Relaxed structures: Ga3AlN4

Films of Ga3AlN4 with (010) faces were cut to different thicknesses. Each has the bulk's composition, and bare surfaces. Indices refer to the conventional cell of the ordered crystal (C2/m). On the cubic axes of the simpler crystal in which Al and Ga aren't told apart, (010) is of the type {110}. The in-plane lattice was held at the bulk's, and all atoms relaxed.

The (010) surface of Ga3AlN4 (C2/m), 4.5 Å film, relaxed in PBE:
24
Lattice="5.1719 0 0 -1.7174 9.7487 0 0 0 15.9835" pbc="T T F"
Ga 2.586 0 6.5
Ga 0.914 2.441 6.514
Ga 2.54 7.307 6.514
N 4.346 1.193 6.593
N 2.647 3.688 6.556
N 0.808 6.061 6.556
N -0.891 8.556 6.593
Al -0.859 4.874 6.657
Al 0 0 7.992
N 1.679 1.191 7.992
Ga 3.466 2.421 7.992
N -0.012 3.694 7.992
Ga 1.727 4.874 7.992
N 3.467 6.055 7.992
Ga -0.012 7.328 7.992
N 1.776 8.558 7.992
Al -0.859 4.874 9.327
N 4.346 1.193 9.39
N 2.647 3.688 9.428
N 0.808 6.061 9.428
N -0.891 8.556 9.39
Ga 2.586 0 9.484
Ga 0.914 2.441 9.469
Ga 2.54 7.307 9.469

The (010) surface of Ga3AlN4 (C2/m), 6.0 Å film, relaxed in PBE:
32
Lattice="5.1719 0 0 -1.7174 9.7487 0 0 0 17.4753" pbc="T T F"
N 2.647 3.68 6.52
N 0.807 6.068 6.52
Ga 2.586 0 6.593
N 4.317 1.181 6.58
Ga 0.855 2.438 6.585
Ga 2.6 7.31 6.585
N -0.862 8.568 6.58
Al -0.859 4.874 6.709
Al 0 0 7.841
Ga 3.434 2.422 7.817
Ga 1.727 4.874 7.774
Ga 0.021 7.327 7.817
N 1.667 1.206 7.915
N -0.001 3.687 7.92
N 3.455 6.062 7.92
N 1.787 8.543 7.915
N 4.314 1.187 9.556
N 2.646 3.669 9.56
Al -0.859 4.874 9.635
N 0.809 6.08 9.56
N -0.859 8.561 9.556
Ga 2.586 0 9.701
Ga 0.88 2.453 9.658
Ga 2.575 7.296 9.658
Al 0 0 10.766
Ga 3.459 2.436 10.89
N -0.004 3.694 10.895
Ga 1.727 4.874 10.882
N 3.458 6.055 10.895
Ga -0.004 7.313 10.89
N 1.666 1.194 10.955
N 1.789 8.555 10.955

The (010) surface of Ga3AlN4 (C2/m), 7.5 Å film, relaxed in PBE:
40
Lattice="5.1719 0 0 -1.7174 9.7487 0 0 0 18.967" pbc="T T F"
Ga 2.586 0 6.536
Ga 0.874 2.444 6.545
N 2.641 3.687 6.549
N 0.814 6.062 6.549
Ga 2.581 7.304 6.545
N 4.33 1.191 6.605
N -0.875 8.558 6.605
Al -0.859 4.874 6.697
Al 0 0 7.94
N 1.676 1.199 7.941
Ga 3.439 2.425 7.898
Ga 1.727 4.874 7.883
Ga 0.015 7.323 7.898
N 1.779 8.55 7.941
N -0.014 3.694 7.974
N 3.469 6.055 7.974
Ga 2.586 0 9.484
N 4.339 1.156 9.484
Ga 0.863 2.456 9.484
N 2.625 3.646 9.484
Al -0.859 4.874 9.484
N 0.83 6.103 9.484
Ga 2.591 7.293 9.484
N -0.885 8.592 9.484
Al 0 0 11.027
N 1.676 1.199 11.026
N -0.014 3.694 10.993
N 3.469 6.055 10.993
N 1.779 8.55 11.026
Ga 3.439 2.425 11.069
Ga 1.727 4.874 11.084
Ga 0.015 7.323 11.069
Al -0.859 4.874 12.27
Ga 2.586 0 12.431
N 4.33 1.191 12.362
Ga 0.874 2.444 12.422
N 2.641 3.687 12.418
N 0.814 6.062 12.418
Ga 2.581 7.304 12.422
N -0.875 8.558 12.362
